Relaxed structures: WC

In WC, every W atom was replaced by Ti or V. Each began in the structure of WC, and the atoms and the lattice relaxed within its symmetry.

WC (P-6m2), relaxed in PBEsol (our DFT code):
{"group": "P-6m2", "cell": {"a": 2.899, "c": 2.828}, "sites": [["C", "1b", 0, 0, 0.5], ["W", "1e", "2/3", "1/3", 0]]}

WC (P-6m2), relaxed in WC (GPAW):
{"group": "P-6m2", "cell": {"a": 2.904, "c": 2.831}, "sites": [["C", "1b", 0, 0, 0.5], ["W", "1e", "2/3", "1/3", 0]]}

WC (P-6m2), relaxed in HISS (our DFT code):
{"group": "P-6m2", "cell": {"a": 2.888, "c": 2.816}, "sites": [["C", "1b", 0, 0, 0.5], ["W", "1e", "2/3", "1/3", 0]]}

TiC (P-6m2), unstable to distortion according to a learned potential, relaxed in PBEsol (our DFT code):
{"group": "P-6m2", "cell": {"a": 3.013, "c": 2.674}, "sites": [["C", "1b", 0, 0, 0.5], ["Ti", "1e", "2/3", "1/3", 0]]}

TiC (P-6m2), unstable to distortion according to a learned potential, relaxed in HSE06 (our DFT code):
{"group": "P-6m2", "cell": {"a": 3.024, "c": 2.676}, "sites": [["C", "1b", 0, 0, 0.5], ["Ti", "1e", "2/3", "1/3", 0]]}

TiC (P-6m2), unstable to distortion according to a learned potential, relaxed in HISS (our DFT code):
{"group": "P-6m2", "cell": {"a": 3.01, "c": 2.673}, "sites": [["C", "1b", 0, 0, 0.5], ["Ti", "1e", "2/3", "1/3", 0]]}

VC (P-6m2), spin-polarized, relaxed in PBEsol (our DFT code):
{"group": "P-6m2", "cell": {"a": 2.806, "c": 2.651}, "sites": [["C", "1b", 0, 0, 0.5], ["V", "1e", "2/3", "1/3", 0]]}

VC (P-6m2), spin-polarized, relaxed in HSE06 (our DFT code):
{"group": "P-6m2", "cell": {"a": 2.813, "c": 2.647}, "sites": [["C", "1b", 0, 0, 0.5], ["V", "1e", "2/3", "1/3", 0]]}

VC (P-6m2), spin-polarized, relaxed in HISS (our DFT code):
{"group": "P-6m2", "cell": {"a": 2.805, "c": 2.638}, "sites": [["C", "1b", 0, 0, 0.5], ["V", "1e", "2/3", "1/3", 0]]}

TiC (P-6m2), held on the lattice of WC, relaxed in PBEsol (our DFT code):
{"group": "P-6m2", "cell": {"a": 2.899, "c": 2.828}, "sites": [["C", "1b", 0, 0, 0.5], ["Ti", "1e", "2/3", "1/3", 0]]}

TiC (P-6m2), held on the lattice of WC, relaxed in WC (GPAW):
{"group": "P-6m2", "cell": {"a": 2.904, "c": 2.831}, "sites": [["C", "1b", 0, 0, 0.5], ["Ti", "1e", "2/3", "1/3", 0]]}

TiC (P-6m2), held on the lattice of WC, relaxed in r2SCAN (VASP):
{"group": "P-6m2", "cell": {"a": 2.917, "c": 2.841}, "sites": [["C", "1b", 0, 0, 0.5], ["Ti", "1e", "2/3", "1/3", 0]]}

TiC (P-6m2), held on the lattice of WC, relaxed in HSE06 (our DFT code):
{"group": "P-6m2", "cell": {"a": 2.899, "c": 2.826}, "sites": [["C", "1b", 0, 0, 0.5], ["Ti", "1e", "2/3", "1/3", 0]]}

TiC (P-6m2), held on the lattice of WC, relaxed in HISS (our DFT code):
{"group": "P-6m2", "cell": {"a": 2.888, "c": 2.816}, "sites": [["C", "1b", 0, 0, 0.5], ["Ti", "1e", "2/3", "1/3", 0]]}
